Relaxed structures: InAlSbAs

Films of InAlSbAs with (11-20) faces were cut to different thicknesses. Each has the bulk's composition, and bare surfaces. Indices refer to the conventional cell of the ordered crystal (P3m1). The in-plane lattice was held at the bulk's, and all atoms relaxed.

The (11-20) surface of InAlSbAs (P3m1), 6.6 Å film, relaxed in PBE:
12
Lattice="7.174 0 0 0 7.588 0 0 0 17.3776" pbc="T T F"
Sb 0.796 3.606 6.235
As 4.646 6.472 6.298
In 3.488 4.18 6.903
Al 6.914 5.921 6.988
Sb 0.939 0.054 8.689
As 4.682 2.53 8.689
Al 0.032 2.681 8.689
In 3.886 7.492 8.689
Al 6.914 5.921 10.39
In 3.488 4.18 10.475
Sb 0.796 3.606 11.143
As 4.646 6.472 11.079

The (11-20) surface of InAlSbAs (P3m1), 10.9 Å film, relaxed in PBE:
20
Lattice="7.174 0 0 0 7.588 0 0 0 21.7553" pbc="T T F"
Sb 0.769 3.637 6.233
As 4.6 6.436 6.33
In 3.418 4.194 7.025
Al 6.849 5.895 7.064
Al 7.155 2.611 8.606
In 3.779 7.54 8.63
Sb 0.887 0.047 8.68
As 4.654 2.508 8.679
Sb 0.875 3.795 10.878
In 3.764 3.783 10.878
As 4.654 6.333 10.878
Al 7.153 6.35 10.878
Sb 0.887 0.047 13.075
As 4.654 2.508 13.076
Al 7.155 2.611 13.149
In 3.779 7.54 13.125
In 3.418 4.194 14.73
Al 6.849 5.895 14.691
As 4.6 6.436 15.425
Sb 0.769 3.637 15.522

The (11-20) surface of InAlSbAs (P3m1), 15.3 Å film, relaxed in PBE:
28
Lattice="7.174 0 0 0 7.588 0 0 0 26.1329" pbc="T T F"
Sb 0.752 3.636 6.222
As 4.581 6.429 6.335
In 3.399 4.185 7.031
Al 6.833 5.891 7.064
Al 7.13 2.602 8.588
In 3.757 7.547 8.626
Sb 0.865 0.042 8.688
As 4.63 2.513 8.702
Sb 0.855 3.796 10.85
In 3.731 3.797 10.901
As 4.632 6.332 10.872
Al 7.125 6.337 10.881
Sb 0.861 0.014 13.066
As 4.642 2.52 13.066
Al 7.131 2.549 13.066
In 3.726 7.58 13.066
In 3.731 3.797 15.232
Sb 0.855 3.796 15.283
As 4.632 6.332 15.261
Al 7.125 6.337 15.252
Sb 0.865 0.042 17.444
As 4.63 2.513 17.431
Al 7.13 2.602 17.545
In 3.757 7.547 17.507
In 3.399 4.185 19.102
Al 6.833 5.891 19.069
As 4.581 6.429 19.797
Sb 0.752 3.636 19.911

The (11-20) surface of InAlSbAs (P3m1), 19.7 Å film, relaxed in PBE:
36
Lattice="7.174 0 0 0 7.588 0 0 0 30.5105" pbc="T T F"
Sb 0.741 3.634 6.219
As 4.57 6.425 6.34
In 3.387 4.18 7.035
Al 6.823 5.887 7.066
Al 7.118 2.599 8.583
In 3.746 7.545 8.629
Sb 0.854 0.04 8.691
As 4.619 2.511 8.709
Sb 0.844 3.794 10.843
In 3.721 3.794 10.911
As 4.621 6.33 10.876
Al 7.115 6.336 10.885
Sb 0.849 0.01 13.074
In 3.714 0.001 13.062
As 4.627 2.527 13.086
Al 7.116 2.542 13.052
Sb 0.845 3.8 15.255
In 3.71 3.811 15.255
As 4.621 6.332 15.255
Al 7.108 6.327 15.255
Sb 0.849 0.01 17.437
In 3.714 0.001 17.449
As 4.627 2.527 17.425
Al 7.116 2.542 17.459
In 3.721 3.794 19.599
As 4.621 6.33 19.635
Al 7.115 6.336 19.625
Sb 0.844 3.794 19.667
Sb 0.854 0.04 21.82
As 4.619 2.511 21.802
Al 7.118 2.599 21.927
In 3.746 7.545 21.882
Al 6.823 5.887 23.444
In 3.387 4.18 23.475
As 4.57 6.425 24.17
Sb 0.741 3.634 24.292
